Crystal record: Ti2Ru3Ni2Al3 (P4mm)

The starting structure is that of RuAl (Pm-3m), with 2/5 of the Al replaced by Ti and 2/5 of the Ru replaced by Ni in one ordered arrangement.

Method
r2SCAN: meta-GGA DFT (our DFT code), gave the structure
HSE06: hybrid DFT (our DFT code), at the r2SCAN geometry
PBEsol: plane-wave DFT (our DFT code), relaxed for itself
PET-OMat-S: machine-learned potential, relaxed for itself

Computing times, on virtual CPUs of a shared AMD EPYC server
Method | k-points | One run
r2SCAN (our DFT code) | 11×11×2 | 75 s on 1 CPU
r2SCAN (VASP) | 11×11×2 | not given
PBEsol (our DFT code) | 11×11×2 | 45 s on 1 CPU
r2SCAN+rVV10 (our DFT code) | 11×11×2 | 1.8 min on 2 CPUs
HSE06 (our DFT code) | 10×10×2 | 2.2 min on 4 CPUs
HISS (our DFT code) | 10×10×2 | 93 s on 4 CPUs
PET-OMat-S | n/a | under 1 s on 1 CPU
PBEsol+DMFT (w2dynamics) | 12×12×2 | not given
One run is the wall time to compute the 10-atom cell from scratch, at fixed geometry with those k-points, plus any analysis of its bands, orbitals and charges, which differs between methods. DMFT's k-points and times are for primitive cells, which can have fewer atoms, and one run covers its bands and all the iterations of its loop.

The properties listed below are for a state with no moment on Ni. HSE06 tends to make a metal's bands too wide and its moments too large, so a GGA is often nearer to measurement. The density of states is a broadened average over interpolated bands, and can be 20% or more from the value at the Fermi level itself.

Structure
The crystal is tetragonal (P4mm). Its primitive cell in extended XYZ format, in Å:
10
Lattice="3.026 0 0 0 3.026 0 0 0 14.4917" pbc="T T T"
Al 0 0 2.992
Al 0 0 5.785
Al 0 0 8.557
Ti 0 0 0.105
Ti 0 0 11.493
Ni 1.513 1.513 1.53
Ni 1.513 1.513 7.201
Ru 1.513 1.513 4.386
Ru 1.513 1.513 10.044
Ru 1.513 1.513 13.119

Properties
Property | r2SCAN | HSE06 | PBEsol | PET-OMat-S
Formation energy (eV/atom) | −0.741 | n/a | −0.684 | −0.685
Volume per atom (Å³) | 13.27 | n/a | 13.12 | 13.50
Bulk modulus (GPa) | n/a | n/a | 202 | 180
Density of states at E_F (states/eV per atom) | 0.31 | 0.19 | 0.37 | n/a
Shear modulus (GPa) | n/a | n/a | 107 | 97
Debye temperature from elasticity (K) | n/a | n/a | 529 | 505
Highest phonon at Γ (cm⁻¹) | n/a | n/a | 398 | 391

It has no band gap in r2SCAN, and the states at the Fermi level are mainly Ti d, Ni d and Ru d. It has none in HSE06 or HISS either. Dynamical mean-field theory (PBEsol+DMFT in w2dynamics; U = 8.5 eV and J = 0.93 eV on Ni d; U = 4.7 eV and J = 0.62 eV on Ru d; U = 3.7 eV and J = 0.57 eV on Ti d) describes the paramagnet at 600 K. Such results depend on U and J. The paramagnet is a Fermi liquid. It has a mass enhancement of 1.2 and no large unscreened d moment.

Stability
At 0 K, PBEsol finds no imaginary vibration at the zone centre.